Crystal record: Ba2Ca6Zn3Ag (I4mm)

This crystal was built from BaSr3Zn2 (P4mm) by replacing Sr by Ca, then replacing 25% of the Zn by Ag in an ordered pattern.

Method
Structure relaxed by r2SCAN in our DFT code. Relaxed separately: the hybrid HSE06 (our DFT code), PBEsol (our DFT code) and the machine-learned potential PET-OMAD-S.

Computing times, on virtual CPUs of a shared AMD EPYC server
Method | k-points | One run
r2SCAN (our DFT code) | 6×6×6 | 2.1 min on 1 CPU
PBEsol (our DFT code) | 6×6×6 | 1.9 min on 1 CPU
MS-B86bl (VASP) | 6×6×6 | not given
r2SCAN+SOC (our DFT code) | 6×6×6 | 2.1 min on 4 CPUs
HSE06 (our DFT code) | 6×6×6 | 68 s on 16 CPUs
HISS (our DFT code) | 6×6×6 | 75 s on 16 CPUs
PET-OMAD-S | n/a | under 1 s on 1 CPU
One run is the wall time to compute the 12-atom cell from scratch, at fixed geometry with those k-points, plus any analysis of its bands, orbitals and charges, which differs between methods.

HSE06 tends to make a metal's bands too wide and its moments too large, so a GGA is often nearer to measurement. The density of states is a broadened average over interpolated bands, and can be 20% or more from the value at the Fermi level itself.

Properties
Property | r2SCAN | HSE06 | PBEsol | PET-OMAD-S
Formation energy (eV/atom) | −0.151 | −0.126 | −0.143 | −0.134
Volume per atom (Å³) | 33.22 | 34.41 | 31.46 | 31.74
Bulk modulus (GPa) | n/a | n/a | 24 | 22
Density of states within 0.4 eV of E_F (states/eV per atom) | 0.82 | 0.74 | 0.86 | n/a
Shear modulus (GPa) | n/a | n/a | 15 | 14
Debye temperature from elasticity (K) | n/a | n/a | 213 | 208

It has no band gap in r2SCAN. It has none in HSE06 or HISS either.

Stability
At 0 K, r2SCAN finds no imaginary vibration at the zone centre.

Structure
The crystal is tetragonal (I4mm). Its primitive cell in POSCAR format:
Ba2Ca6Zn3Ag
1.0
0 -5.3897 0
0 0 -5.3897
13.7237 2.6948 2.6948
Ag Zn Ca Ba
1 3 6 2
Direct
0.3098 0.3098 0.6195
0.8107 0.8107 0.6213
0.5811 0.0811 0.1621
0.0811 0.5811 0.1621
0.1382 0.1382 0.2763
0.6396 0.6396 0.2791
0.7464 0.2464 0.4928
0.2464 0.7464 0.4928
0.8743 0.3743 0.7485
0.3743 0.8743 0.7485
0.0002 0.0002 0.0004
0.5031 0.5031 0.0062